Relaxed structures: Ga2SeS

In Ga2SeS, one Se atom in 8 (site 1 of 2) was replaced by As, Br or I. All runs used one cell of 32 atoms, in which the atoms and the lattice relaxed.

Ga2SeS (P3m1), relaxed in PBE+D3(BJ) (GPAW):
{"group": "P3m1", "cell": {"a": 3.696, "c": 15.606}, "sites": [["Ga", "1a", 0, 0, 0.4236], ["Ga", "1a", 0, 0, 0.5807], ["Ga", "1b", "1/3", "2/3", 0.0815], ["Ga", "1b", "1/3", "2/3", 0.9244], ["S", "1a", 0, 0, 0.1494], ["S", "1c", "2/3", "1/3", 0.6486], ["Se", "1a", 0, 0, 0.8463], ["Se", "1c", "2/3", "1/3", 0.3455]]}

As substituting for Se (site 1 of 2) in Ga2SeS (P3m1), 1 in 8, spin-polarized, relaxed in PBE+D3(BJ) (GPAW):
{"group": "P3m1", "cell": {"a": 7.444, "c": 15.222}, "sites": [["As", "1a", 0, 0, 0.1631], ["Ga", "1a", 0, 0, 0.416], ["Ga", "1a", 0, 0, 0.5772], ["Ga", "1c", "2/3", "1/3", 0.0787], ["Ga", "1c", "2/3", "1/3", 0.9175], ["Ga", "3d", 0.1591, 0.3181, 0.081], ["Ga", "3d", 0.1663, 0.3327, 0.9191], ["Ga", "3d", 0.5003, 0.0007, 0.5769], ["Ga", "3d", 0.5004, 0.0009, 0.4156], ["S", "1a", 0, 0, 0.8487], ["S", "1b", "1/3", "2/3", 0.3482], ["S", "3d", 0.0007, 0.5003, 0.8494], ["S", "3d", 0.3324, 0.1662, 0.3474], ["Se", "1b", "1/3", "2/3", 0.6553], ["Se", "3d", 0.0022, 0.5011, 0.153], ["Se", "3d", 0.3335, 0.1668, 0.6561]]}

Br substituting for Se (site 1 of 2) in Ga2SeS (P3m1), 1 in 8, spin-polarized, relaxed in PBE+D3(BJ) (GPAW):
{"group": "P3m1", "cell": {"a": 7.419, "c": 15.599}, "sites": [["Br", "1a", 0, 0, 0.1441], ["Ga", "1a", 0, 0, 0.4201], ["Ga", "1a", 0, 0, 0.5773], ["Ga", "1c", "2/3", "1/3", 0.0757], ["Ga", "1c", "2/3", "1/3", 0.9176], ["Ga", "3d", 0.1689, 0.3378, 0.9163], ["Ga", "3d", 0.1891, 0.3782, 0.0716], ["Ga", "3d", 0.5002, 0.0004, 0.4201], ["Ga", "3d", 0.5002, 0.0004, 0.5773], ["S", "1a", 0, 0, 0.8531], ["S", "1b", "1/3", "2/3", 0.3528], ["S", "3d", 0.333, 0.1665, 0.3524], ["S", "3d", 0.5009, 0.0017, 0.8497], ["Se", "1b", "1/3", "2/3", 0.6549], ["Se", "3d", 0.3332, 0.1666, 0.6552], ["Se", "3d", 0.5031, 0.0061, 0.1589]]}

I substituting for Se (site 1 of 2) in Ga2SeS (P3m1), 1 in 8, spin-polarized, relaxed in PBE+D3(BJ) (GPAW):
{"group": "P3m1", "cell": {"a": 7.443, "c": 15.676}, "sites": [["Ga", "1a", 0, 0, 0.4219], ["Ga", "1a", 0, 0, 0.5782], ["Ga", "1c", "2/3", "1/3", 0.0739], ["Ga", "1c", "2/3", "1/3", 0.9164], ["Ga", "3d", 0.0005, 0.5003, 0.5783], ["Ga", "3d", 0.0008, 0.5004, 0.4218], ["Ga", "3d", 0.1687, 0.3373, 0.9143], ["Ga", "3d", 0.1931, 0.3861, 0.0684], ["I", "1a", 0, 0, 0.1535], ["S", "1a", 0, 0, 0.8515], ["S", "1b", "1/3", "2/3", 0.3542], ["S", "3d", 0.3336, 0.1668, 0.3551], ["S", "3d", 0.5008, 0.0016, 0.8486], ["Se", "1b", "1/3", "2/3", 0.6558], ["Se", "3d", 0.3334, 0.1667, 0.6551], ["Se", "3d", 0.5034, 0.0068, 0.1565]]}
